Relaxed structures: Ge2SiN4

One point defect at a time was put into Ge2SiN4: N vacancy (site 8 of 8); Si-on-Ge antisite (site 2 of 4). The perfect cell has 28 atoms. Its lattice was held, and the atoms relaxed.

A neutral N vacancy (site 8 of 8) in Ge2SiN4 (Pm), 28-atom cell, spin-polarized, relaxed in PBEsol (Quantum ESPRESSO):
27
Lattice="0 6.0515 0 -7.903 0 0.0107 3.9422 3.0257 6.861" pbc="T T T"
N -5.391 1.522 0.182
N -5.391 4.53 0.182
Ge -5.381 3.026 1.209
Ge -5.383 6.051 1.21
Si -2.274 3.026 1.645
Si -2.252 6.051 1.609
N -1.422 1.509 2.078
N -1.422 4.542 2.078
N -3.892 3.026 2.277
N 1.005 3.026 2.303
N -3.85 6.051 2.294
N 0.994 6.051 2.279
Si 0.209 1.51 2.775
Si 0.209 4.541 2.775
Ge -4.21 3.026 4.078
Ge -4.058 6.051 4.135
N -0.009 4.542 4.506
N -0.009 7.561 4.506
N -5.047 4.565 4.6
N -5.047 7.538 4.6
N -2.54 3.026 4.78
Ge -1.73 4.607 5.198
Ge -1.73 7.496 5.198
Ge 1.389 4.549 5.711
Ge 1.389 7.554 5.711
N 1.462 3.026 6.743
N 1.469 6.051 6.766

A neutral Si-on-Ge antisite (site 2 of 4) in Ge2SiN4 (Pm), 28-atom cell, relaxed in PBEsol (Quantum ESPRESSO):
28
Lattice="0 6.0515 0 -7.903 0 0.0107 3.9422 3.0257 6.861" pbc="T T T"
N -5.416 1.513 0.135
N -5.41 4.539 0.191
Ge -5.396 3.019 1.194
Ge -5.396 6.059 1.194
Si -2.268 3.025 1.626
Si -2.268 6.052 1.626
N -1.428 1.513 2.085
N -1.425 4.539 2.059
N -3.89 3.018 2.265
N 0.998 3.026 2.301
N -3.89 6.06 2.265
N 0.998 6.051 2.301
Si 0.204 1.513 2.779
Si 0.189 4.539 2.795
Ge -4.18 3.039 4.075
Ge -4.18 6.038 4.075
N -0.065 4.539 4.538
N 0.028 7.564 4.512
N -5.088 4.539 4.57
N -5.004 7.564 4.63
N -2.491 3.093 4.796
N -2.491 5.985 4.796
Ge -1.655 7.564 5.228
Si -1.652 4.539 5.254
Ge 1.372 4.539 5.703
Ge 1.424 7.564 5.713
N 1.466 3.03 6.75
N 1.466 6.048 6.75
